Computed properties of Ca2Co3Pb (R-3m)

Ca2Co3Pb was derived from Ca2Ir3Si (R-3m) by replacing Si by Pb, then replacing Ir by Co.

We optimised the atoms and lattice with plane-wave PBEsol in VASP, keeping the symmetry. We then ran r2SCAN (VASP) on the result. For comparison we relaxed it with the machine-learned potential MACE-MPA-0.

Computing times, on virtual CPUs of a shared Intel Xeon server
Method | k-points | One run
PBEsol (VASP) | 8×8×8 | not given
r2SCAN (VASP) | 8×8×8 | not given
MACE-MPA-0 | n/a | under 1 s on 1 CPU
PBEsol+DMFT (w2dynamics) | 8×8×8 | 7.1 min on 8 CPUs
One run is the wall time to compute the 6-atom cell from scratch, at fixed geometry with those k-points, plus any analysis of its bands, orbitals and charges, which differs between methods. DMFT's k-points and times are for primitive cells, which can have fewer atoms, and one run covers its bands and all the iterations of its loop.

A machine-learned potential finds that this structure, once disturbed, distorts and gains at least 11 meV per atom. The density of states is a broadened average over interpolated bands, and can be 20% or more from the value at the Fermi level itself. The spins were started parallel, and another order may lie lower.

Property | PBEsol | MACE-MPA-0 | r2SCAN
Formation energy (eV/atom) | 0.128 | 0.121 | n/a
Spin moment per atom (μB) | 0.55 | n/a | 0.71
Volume per atom (Å³) | 17.65 | 18.76 | n/a
Bulk modulus (GPa) | n/a | 67 | n/a
Density of states within 0.4 eV of E_F (states/eV per atom) | 1.13 | n/a | 0.58

It has no band gap in PBEsol, and the states at the Fermi level are mainly Co d. Dynamical mean-field theory (PBEsol+DMFT in w2dynamics; U = 7.3 eV and J = 0.88 eV on Co d) describes the paramagnet at 600 K. Such results depend on U and J. The paramagnet is a Fermi liquid. It has a mass enhancement of 2.3 and unscreened d moments of up to 0.7 μB.

At 0 K, MACE-MPA-0 finds it unstable, with imaginary vibration at the zone centre (down to 51i cm⁻¹). In PBEsol it is unstable against its elements.

The crystal is trigonal (R-3m). Its primitive cell in extended XYZ format, in Å:
6
Lattice="2.6186 1.5119 4.4581 -2.6186 1.5119 4.4581 0 -3.0237 4.4581" pbc="T T T"
Pb 0 0 0
Ca 0 0 5.13
Ca 0 0 8.244
Co 0 -1.512 2.229
Co 1.309 0.756 2.229
Co -1.309 0.756 2.229